Relaxed structures: Ca2Pd4Ga3Sb

One point defect at a time was put into Ca2Pd4Ga3Sb: Ca-on-Pd antisite (site 1 of 3); Pd vacancy (site 2 of 3). The perfect cell has 30 atoms. Its lattice was held, and the atoms relaxed.

Ca2Pd4Ga3Sb (P-4m2), relaxed in r2SCAN:
{"group": "P-4m2", "cell": {"a": 4.385, "c": 10.274}, "sites": [["Ca", "2g", 0, 0.5, 0.7584], ["Ga", "1c", 0.5, 0.5, 0.5], ["Ga", "2g", 0, 0.5, 0.1177], ["Pd", "1a", 0, 0, 0], ["Pd", "1b", 0.5, 0.5, 0], ["Pd", "2g", 0, 0.5, 0.3572], ["Sb", "1d", 0, 0, 0.5]]}

Ca2Pd4Ga3Sb (P-4m2), relaxed in PBEsol:
{"group": "P-4m2", "cell": {"a": 4.336, "c": 10.309}, "sites": [["Ca", "2g", 0, 0.5, 0.7586], ["Ga", "1c", 0.5, 0.5, 0.5], ["Ga", "2g", 0, 0.5, 0.1195], ["Pd", "1a", 0, 0, 0], ["Pd", "1b", 0.5, 0.5, 0], ["Pd", "2g", 0, 0.5, 0.3568], ["Sb", "1d", 0, 0, 0.5]]}

Ca2Pd4Ga3Sb (P-4m2), relaxed in r2SCAN+SOC:
{"group": "P-4m2", "cell": {"a": 4.382, "c": 10.283}, "sites": [["Ca", "2g", 0, 0.5, 0.7584], ["Ga", "1c", 0.5, 0.5, 0.5], ["Ga", "2g", 0, 0.5, 0.1178], ["Pd", "1a", 0, 0, 0], ["Pd", "1b", 0.5, 0.5, 0], ["Pd", "2g", 0, 0.5, 0.3571], ["Sb", "1d", 0, 0, 0.5]]}

A neutral Ca-on-Pd antisite (site 1 of 3) in Ca2Pd4Ga3Sb (P-4m2), 30-atom cell, relaxed in r2SCAN:
{"group": "C222", "cell": {"a": 6.201, "b": 18.604, "c": 10.274}, "sites": [["Ca", "2a", 0, 0, 0], ["Ca", "4k", 0.25, 0.25, 0.7473], ["Ca", "8l", 0.2455, 0.4116, 0.2532], ["Ga", "2c", 0, 0.5, 0.5], ["Ga", "4h", 0, 0.1649, 0.5], ["Ga", "4k", 0.25, 0.25, 0.1292], ["Ga", "8l", 0.2179, 0.4058, 0.876], ["Pd", "2b", 0, 0.5, 0], ["Pd", "4g", 0, 0.1665, 0], ["Pd", "4g", 0, 0.3239, 0], ["Pd", "4k", 0.25, 0.25, 0.3687], ["Pd", "8l", 0.2463, 0.081, 0.6446], ["Sb", "2d", 0, 0, 0.5], ["Sb", "4h", 0, 0.3374, 0.5]]}

A neutral Ca-on-Pd antisite (site 1 of 3) in Ca2Pd4Ga3Sb (P-4m2), 30-atom cell, relaxed in PBEsol:
{"group": "C222", "cell": {"a": 6.132, "b": 18.396, "c": 10.309}, "sites": [["Ca", "2a", 0, 0, 0], ["Ca", "4k", 0.25, 0.25, 0.748], ["Ca", "8l", 0.2464, 0.4118, 0.2531], ["Ga", "2c", 0, 0.5, 0.5], ["Ga", "4h", 0, 0.1653, 0.5], ["Ga", "4k", 0.25, 0.25, 0.1301], ["Ga", "8l", 0.2185, 0.406, 0.8737], ["Pd", "2b", 0, 0.5, 0], ["Pd", "4g", 0, 0.1666, 0], ["Pd", "4g", 0, 0.3246, 0], ["Pd", "4k", 0.25, 0.25, 0.3671], ["Pd", "8l", 0.2461, 0.0813, 0.6441], ["Sb", "2d", 0, 0, 0.5], ["Sb", "4h", 0, 0.3369, 0.5]]}

A neutral Ca-on-Pd antisite (site 1 of 3) in Ca2Pd4Ga3Sb (P-4m2), 30-atom cell, relaxed in r2SCAN+SOC:
{"group": "C222", "cell": {"a": 6.197, "b": 18.592, "c": 10.283}, "sites": [["Ca", "2a", 0, 0, 0], ["Ca", "4k", 0.25, 0.25, 0.7473], ["Ca", "8l", 0.2455, 0.4116, 0.2533], ["Ga", "2c", 0, 0.5, 0.5], ["Ga", "4h", 0, 0.1649, 0.5], ["Ga", "4k", 0.25, 0.25, 0.1293], ["Ga", "8l", 0.218, 0.4058, 0.8757], ["Pd", "2b", 0, 0.5, 0], ["Pd", "4g", 0, 0.1666, 0], ["Pd", "4g", 0, 0.3241, 0], ["Pd", "4k", 0.25, 0.25, 0.3686], ["Pd", "8l", 0.2463, 0.081, 0.6446], ["Sb", "2d", 0, 0, 0.5], ["Sb", "4h", 0, 0.3374, 0.5]]}

A neutral Pd vacancy (site 2 of 3) in Ca2Pd4Ga3Sb (P-4m2), 30-atom cell, relaxed in r2SCAN:
{"group": "C222", "cell": {"a": 6.201, "b": 18.604, "c": 10.274}, "sites": [["Ca", "4k", 0.25, 0.25, 0.7572], ["Ca", "8l", 0.2427, 0.0833, 0.237], ["Ga", "2c", 0, 0.5, 0.5], ["Ga", "4h", 0, 0.1624, 0.5], ["Ga", "4k", 0.25, 0.25, 0.1242], ["Ga", "8l", 0.2253, 0.4212, 0.8978], ["Pd", "2a", 0, 0, 0], ["Pd", "4g", 0, 0.1642, 0], ["Pd", "4g", 0, 0.3268, 0], ["Pd", "4k", 0.25, 0.25, 0.3654], ["Pd", "8l", 0.2418, 0.421, 0.6536], ["Sb", "2d", 0, 0, 0.5], ["Sb", "4h", 0, 0.3374, 0.5]]}

A neutral Pd vacancy (site 2 of 3) in Ca2Pd4Ga3Sb (P-4m2), 30-atom cell, relaxed in PBEsol:
{"group": "C222", "cell": {"a": 6.132, "b": 18.396, "c": 10.309}, "sites": [["Ca", "4k", 0.25, 0.25, 0.7584], ["Ca", "8l", 0.2392, 0.0838, 0.2368], ["Ga", "2c", 0, 0.5, 0.5], ["Ga", "4h", 0, 0.1624, 0.5], ["Ga", "4k", 0.25, 0.25, 0.1267], ["Ga", "8l", 0.2186, 0.4226, 0.8985], ["Pd", "2a", 0, 0, 0], ["Pd", "4g", 0, 0.1633, 0], ["Pd", "4g", 0, 0.3255, 0], ["Pd", "4k", 0.25, 0.25, 0.3654], ["Pd", "8l", 0.2412, 0.4213, 0.6553], ["Sb", "2d", 0, 0, 0.5], ["Sb", "4h", 0, 0.3379, 0.5]]}

A neutral Pd vacancy (site 2 of 3) in Ca2Pd4Ga3Sb (P-4m2), 30-atom cell, relaxed in r2SCAN+SOC:
{"group": "C222", "cell": {"a": 6.197, "b": 18.592, "c": 10.283}, "sites": [["Ca", "4k", 0.25, 0.25, 0.7571], ["Ca", "8l", 0.2426, 0.0834, 0.237], ["Ga", "2c", 0, 0.5, 0.5], ["Ga", "4h", 0, 0.1624, 0.5], ["Ga", "4k", 0.25, 0.25, 0.1243], ["Ga", "8l", 0.2254, 0.4212, 0.8977], ["Pd", "2a", 0, 0, 0], ["Pd", "4g", 0, 0.1642, 0], ["Pd", "4g", 0, 0.3268, 0], ["Pd", "4k", 0.25, 0.25, 0.3653], ["Pd", "8l", 0.2418, 0.421, 0.6536], ["Sb", "2d", 0, 0, 0.5], ["Sb", "4h", 0, 0.3374, 0.5]]}
